Trigonal YNbCS from first principles

This crystal was built from ScNbCS (R3m; itself made from ZrN by substitution) by replacing Sc by Y.

How was it computed?
Structure relaxed by r2SCAN in the program VASP. Relaxed separately: PBEsol (VASP) and the machine-learned potential PET-OMat-S.

Computing times, on virtual CPUs of a shared server
Method | k-points | One run
r2SCAN (VASP) | 13×13×13 | 6.4 min on 2 CPUs
PBEsol (VASP) | 13×13×13 | 5.7 min on 1 CPU
PET-OMat-S | n/a | under 1 s on 1 CPU
One run is the wall time to compute the 4-atom cell from scratch, at fixed geometry with those k-points, plus any analysis of its bands, orbitals and charges, which differs between methods.

The density of states is a broadened average over interpolated bands, and can be 20% or more from the value at the Fermi level itself. The formation energy's elemental references include diamond-cubic C and the S8 molecule. The Fermi velocity is from interpolated bands, which at times puts it 10 to 20% too low.

Where are the atoms?
The crystal is trigonal (R3m). Its primitive cell in POSCAR format:
YNbCS
1.0
0 -2.9932 -1.7281
0 2.9932 -1.7281
6.1515 0.9977 1.7281
C S Y Nb
1 1 1 1
Direct
0.0202 0.5101 0.5303
0.9822 0.9911 0.9734
0.5325 0.7663 0.2988
0.465 0.2325 0.6976

What is known of its stability?
At 0 K, PET-OMat-S finds no imaginary vibration in a supercell of 16 atoms.

What does the calculation predict?
Property | Method and value
Formation energy (eV/atom) | r2SCAN gives −1.188, PBEsol gives −1.080, PET-OMat-S gives −0.986
Volume per atom (Å³) | r2SCAN gives 15.91, PBEsol gives 15.40, PET-OMat-S gives 15.95
Bulk modulus (GPa) | PET-OMat-S gives 139
Density of states at E_F (states/eV per atom) | r2SCAN gives 0.25, PBEsol gives 0.27
Mean Fermi velocity (10⁵ m/s) | r2SCAN gives 3.2, PBEsol gives 3.4

It has no band gap in r2SCAN, and the states at the Fermi level are mainly Nb d.